NaNGeO (R3m)

NaNGeO was built from NaNCO (R3m) by replacing C by Ge.

How was it computed?
Structure relaxed by r2SCAN in the program VASP. Also run on that structure: the hybrid HSE06@PBE (GPAW). Relaxed separately: PBEsol (Quantum ESPRESSO).

Computing times, on virtual CPUs of a shared server
Method | k-points | One run
r2SCAN (VASP) | 10×10×10 | not given
r2SCAN (GPAW) | 10×10×10 | 3.4 min on 8 CPUs
PBEsol (Quantum ESPRESSO) | 10×10×10 | not given
MS2 (GPAW) | 10×10×10 | 9.2 min on 4 CPUs
HSE06@PBE (GPAW) | 6×6×6 | 6.9 min on 4 CPUs
One run is the wall time to compute the 4-atom cell from scratch, at fixed geometry with those k-points, plus any analysis of its bands, orbitals and charges, which differs between methods.

A machine-learned potential finds that this structure, once disturbed, distorts and gains at least 623 meV per atom.

What does the calculation predict?
Property | Method and value
Band gap (eV) | r2SCAN gives 0.85, HSE06@PBE gives 1.50, PBEsol gives 0.40
Formation energy (eV/atom) | r2SCAN gives −0.281, PBEsol gives −0.210
Volume per atom (Å³) | r2SCAN gives 17.42, PBEsol gives 17.35
Harmonic-mean electron mass (m_e) | r2SCAN gives 0.366, PBEsol gives 0.278

In r2SCAN the gap is indirect; the valence edge is mainly N p. In GPAW, r2SCAN gives a band gap of 0.76 eV and a formation energy of −0.193 eV/atom. The machine-learned potential MACE-MPA-0 disagrees on the volume per atom, giving 20.59 Å³. Local-orbital LDA in the program SIESTA disagrees on the formation energy, giving −0.451 eV/atom.

What is known of its stability?
At 0 K, PBE in the program VASP finds no imaginary vibration at the zone centre, though local-orbital LDA in the program SIESTA finds it unstable against strain.

Where are the atoms?
data_NaNGeO
_symmetry_space_group_name_H-M 'R3m'
_symmetry_Int_Tables_number 160
_cell_length_a 3.718
_cell_length_b 3.718
_cell_length_c 17.458
_cell_angle_alpha 90
_cell_angle_beta 90
_cell_angle_gamma 120
loop_
_atom_site_label
_atom_site_fract_x
_atom_site_fract_y
_atom_site_fract_z
Ge1 0 0 0.9989
N1 0 0 0.0932
O1 0 0 0.9033
Na1 0 0 0.4945